Computed properties of CaMnSe3 (I4/m)

CaMnSe3 was modelled from CaMnO3 (I4/mcm; itself made from SrTiO3 by substitution) by replacing O by Se.

How was it computed?
Structure relaxed by PBE in the program GPAW. Relaxed separately: the machine-learned potential SevenNet-l3i5.

Computing times, on virtual CPUs of a shared server
Method | k-points | One run
PBE (GPAW) | 7×7×7 | 4.1 min on 8 CPUs
SevenNet-l3i5 | n/a | under 1 s on 1 CPU
One run is the wall time to compute the 10-atom cell from scratch, at fixed geometry with those k-points, plus any analysis of its bands, orbitals and charges, which differs between methods.

To within 0.02 Å, the relaxed crystal has the higher symmetry I4/mcm. A machine-learned potential finds that this structure, once disturbed, distorts and gains at least 11 meV per atom. In a test of crystals so near a higher symmetry, about one in twenty had stopped over 1 meV per atom short of its minimum. The density of states is a broadened average over interpolated bands, and can be 20% or more from the value at the Fermi level itself. The formation energy's elemental references include antiferromagnetic fcc Mn. Bulk CaMnSe3 was computed with one antiparallel order, which can lower its symmetry. At its relaxed geometry under PBE, the parallel order ends about 35 meV per magnetic atom lower, so the moment, gap and stability given are not the ground state's. A review of the runs doubts the density of states from PBE (GPAW), as the cell's symmetry or starting geometry may have kept it from a lower structure.

Where are the atoms?
The crystal is tetragonal (I4/m). Its primitive cell in extended XYZ format, in Å:
10
Lattice="-1.6365 6.9869 0 -7.176 -0.0193 0 4.4062 -3.4838 4.4658" pbc="T T T"
Se -3.021 5.236 0.896
Se 0.556 0.703 2.232
Se -4.962 2.781 2.233
Se -1.385 -1.752 3.57
Se -6.603 5.221 0
Se -2.21 1.747 0
Ca -0.818 3.493 2.233
Ca -3.588 -0.01 2.233
Mn 0 0 0
Mn -4.406 3.484 0

What does the calculation predict?
Property | Method and value
Formation energy (eV/atom) | PBE gives −0.891, SevenNet-l3i5 gives −0.891
Volume per atom (Å³) | PBE gives 22.40, SevenNet-l3i5 gives 22.71
Density of states at E_F (states/eV per atom) | PBE gives 0.32

It has no band gap in PBE, and the states at the Fermi level are mainly Mn d and Se p.

What is known of its stability?
At 0 K, SevenNet-l3i5 finds it unstable, with imaginary vibration at the zone centre (down to 50i cm⁻¹).